Crystal record: Y4CoAg (C2/c)

The starting structure is a calculated one from the Alexandria database (agm003744488).

The geometry is from PBEsol (our DFT code, 420 eV cutoff) under symmetry constraints. Values from the machine-learned potential MACE-MPA-0 follow a separate relaxation.

Computing times, on virtual CPUs of a shared AMD EPYC server
Method | k-points | One run
PBEsol (our DFT code) | 4×4×4 | 49 s on 1 CPU
r2SCAN (VASP) | 4×4×4 | not given
rMS-RPBEl (VASP) | 4×4×4 | not given
HISS (our DFT code) | 3×3×3 | 79 s on 2 CPUs
HSE06 (our DFT code) | 3×3×3 | 81 s on 2 CPUs
HSE06 (VASP) | 2×2×3 | not given
MACE-MPA-0 | n/a | under 1 s on 1 CPU
One run is the wall time to compute the 12-atom cell from scratch, at fixed geometry with those k-points, plus any analysis of its bands, orbitals and charges, which differs between methods. Semilocal runs correct the energies, forces and stresses of HISS (our DFT code) and HSE06 (our DFT code) for a coarse k-mesh, and a single run's time leaves them out.

The properties listed below are for a state with no moment on Co.

data_Y4CoAg
_symmetry_space_group_name_H-M 'C2/c'
_symmetry_Int_Tables_number 15
_cell_length_a 8.397
_cell_length_b 12.092
_cell_length_c 6.009
_cell_angle_alpha 90
_cell_angle_beta 104.93
_cell_angle_gamma 90
loop_
_atom_site_label
_atom_site_fract_x
_atom_site_fract_y
_atom_site_fract_z
Co1 0 0.0017 0.75
Y1 0.1014 0.1659 0.5354
Y2 0.2964 0.083 0.0898
Ag1 0 0.3701 0.25

Formation energy (eV/atom): PBEsol gives −0.183, MACE-MPA-0 gives −0.180
Volume per atom (Å³): PBEsol gives 24.56, MACE-MPA-0 gives 25.86
Bulk modulus (GPa): PBEsol gives 56, MACE-MPA-0 gives 47
Shear modulus (GPa): PBEsol gives 19, MACE-MPA-0 gives 14
Debye temperature from elasticity (K): PBEsol gives 205, MACE-MPA-0 gives 179
Highest TO phonon at Γ (cm⁻¹): PBEsol gives 203, MACE-MPA-0 gives 185

It has no band gap in PBEsol. It has none in HISS or HSE06 either.

At 0 K, PBEsol finds no imaginary vibration at the zone centre.